K4BePAs (R3m)

The starting structure is that of K4BeAs2 (R-3m), with half of the As replaced by P in one ordered arrangement.

How was it computed?
Structure relaxed by PBE in the program GPAW. Also run on that structure: the hybrid HSE06 (VASP) and RPBE+D3 (VASP). Relaxed separately: the machine-learned potential PET-MAD-S 1.6.

Computing times, on virtual CPUs of a shared server
Method | k-points | One run
PBE (GPAW) | 5×5×5 | 1.8 min on 2 CPUs
RPBE+D3 (VASP) | 5×5×5 | not given
HSE06 (VASP) | 3×3×3 | not given
PET-MAD-S 1.6 | n/a | under 1 s on 1 CPU
One run is the wall time to compute the 7-atom cell from scratch, at fixed geometry with those k-points, plus any analysis of its bands, orbitals and charges, which differs between methods.

The formation energy's elemental references include orthorhombic P.

Where are the atoms?
{"space_group": "R3m (No. 160, hexagonal axes)", "abc_angstrom": [5.646, 5.646, 25.632], "angles": [90, 90, 120], "sites": [["Be", "3a", 0, 0, 0.0022], ["P", "3a", 0, 0, 0.0799], ["K", "3a", 0, 0, 0.6233], ["K", "3a", 0, 0, 0.3771], ["K", "3a", 0, 0, 0.2073], ["K", "3a", 0, 0, 0.7898], ["As", "3a", 0, 0, 0.9203]]}

What is known of its stability?
At 0 K, PBE finds no imaginary vibration at the zone centre.

What does the calculation predict?
Property | Method and value
Band gap (eV) | PBE gives 1.01, HSE06 gives 1.64, RPBE+D3 gives 1.20
Formation energy (eV/atom) | PBE gives −0.408, PET-MAD-S 1.6 gives −0.545
Volume per atom (Å³) | PBE gives 33.69, PET-MAD-S 1.6 gives 32.89
Bulk modulus (GPa) | PBE gives 17, PET-MAD-S 1.6 gives 19
Harmonic-mean electron mass (m_e) | PBE gives 0.282, RPBE+D3 gives 0.297
Shear modulus (GPa) | PBE gives 8, PET-MAD-S 1.6 gives 8
Debye temperature from elasticity (K) | PBE gives 210, PET-MAD-S 1.6 gives 211

In PBE the gap is nearly direct; the valence edge is mainly As p and P p.